Mo2Ti2CN3 (Pmm2)

This crystal was modelled from Hf2Ti2CN3 (Pmm2; itself made from HfN by substitution) by replacing Hf by Mo.

Method
Structure relaxed by PBE in the program GPAW. Relaxed separately: the machine-learned potential PET-MAD-S 1.6.

Computing times, on virtual CPUs of a shared server
Method | k-points | One run
PBE (GPAW) | 13×9×6 | 3.7 min on 8 CPUs
rSCAN (VASP) | 13×9×6 | not given
PET-MAD-S 1.6 | n/a | under 1 s on 1 CPU
One run is the wall time to compute the 8-atom cell from scratch, at fixed geometry with those k-points, plus any analysis of its bands, orbitals and charges, which differs between methods.

A machine-learned potential finds that this structure, once disturbed, distorts and gains at least 28 meV per atom. The density of states is a broadened average over interpolated bands, and can be 20% or more from the value at the Fermi level itself. The formation energy's elemental references include diamond-cubic C.

Structure
Orthorhombic, Pmm2 (No. 25), with a = 3.024 Å, b = 4.302 Å, c = 6.128 Å
C 1b (0, 1/2, 0.492)
N 1b (0, 1/2, 0.007), 1c (1/2, 0, 0.766), 1c (1/2, 0, 0.246)
Ti 1a (0, 0, 0.003), 1d (1/2, 1/2, 0.252)
Mo 1d (1/2, 1/2, 0.733), 1a (0, 0, 0.500)

Properties
Formation energy (eV/atom): PBE gives −0.831, PET-MAD-S 1.6 gives −1.029
Volume per atom (Å³): PBE gives 9.97, PET-MAD-S 1.6 gives 9.91
Density of states at E_F (states/eV per atom): PBE gives 0.57

It has no band gap in PBE, and the states at the Fermi level are mainly Mo d and Ti d.

Stability
At 0 K, PET-MAD-S 1.6 finds it unstable, with imaginary vibration at the zone centre (down to 92i cm⁻¹).